Crystal record: Zr3Ru2Cu (P4/mmm)

This crystal was modelled from Zr3Fe2Rh (P4/mmm) by replacing Rh by Cu, then replacing Fe by Ru.

Method
VASP relaxed the cell in r2SCAN, with PBE PAW potentials (Cu, Zr_sv, Ru_pv), a 500 eV cutoff, Gaussian smearing of 0.1 eV. That geometry also served for LDA (GPAW). A copy was also relaxed with PBEsol (VASP) and the machine-learned potential MACE-MPA-0.

Computing times, on virtual CPUs of a shared AMD EPYC server
Method | k-points | One run
r2SCAN (VASP) | 11×11×4 | not given
r2SCAN (GPAW) | 11×11×4 | 1.8 min on 8 CPUs
PBEsol (VASP) | 11×11×4 | not given
LDA (GPAW) | 11×11×4 | 2.5 min on 2 CPUs
TM (VASP) | 11×11×4 | not given
MACE-MPA-0 | n/a | under 1 s on 1 CPU
PBEsol+DMFT (w2dynamics) | 12×12×4 | not given
One run is the wall time to compute the 6-atom cell from scratch, at fixed geometry with those k-points, plus any analysis of its bands, orbitals and charges, which differs between methods. DMFT's k-points and times are for primitive cells, which can have fewer atoms, and one run covers its bands and all the iterations of its loop.

The density of states is a broadened average over interpolated bands, and can be 20% or more from the value at the Fermi level itself.

Properties
Property | Method and value
Formation energy (eV/atom) | r2SCAN gives −0.523, PBEsol gives −0.459, MACE-MPA-0 gives −0.450
Volume per atom (Å³) | r2SCAN gives 17.34, PBEsol gives 16.90, MACE-MPA-0 gives 17.65
Bulk modulus (GPa) | MACE-MPA-0 gives 147
Density of states at E_F (states/eV per atom) | r2SCAN gives 0.57, PBEsol gives 0.61, LDA gives 0.64

It has no band gap in r2SCAN, and the states at the Fermi level are mainly Zr d and Ru d. Dynamical mean-field theory (PBEsol+DMFT in w2dynamics; U = 4.7 eV and J = 0.62 eV on Ru d) describes the paramagnet at 600 K. Such results depend on U and J. The paramagnet is a Fermi liquid. It has a mass enhancement of 1.0 and no large unscreened d moment.

Stability
At 0 K, MACE-MPA-0 finds no imaginary vibration in a supercell of 24 atoms.

Structure
The crystal is tetragonal (P4/mmm). Its primitive cell in POSCAR format:
Zr3Ru2Cu
1.0
3.2484 0 0
0 3.2484 0
0 0 9.8612
Ru Zr Cu
2 3 1
Direct
0.5 0.5 0.1668
0.5 0.5 0.8332
0 0 0
0 0 0.332
0 0 0.668
0.5 0.5 0.5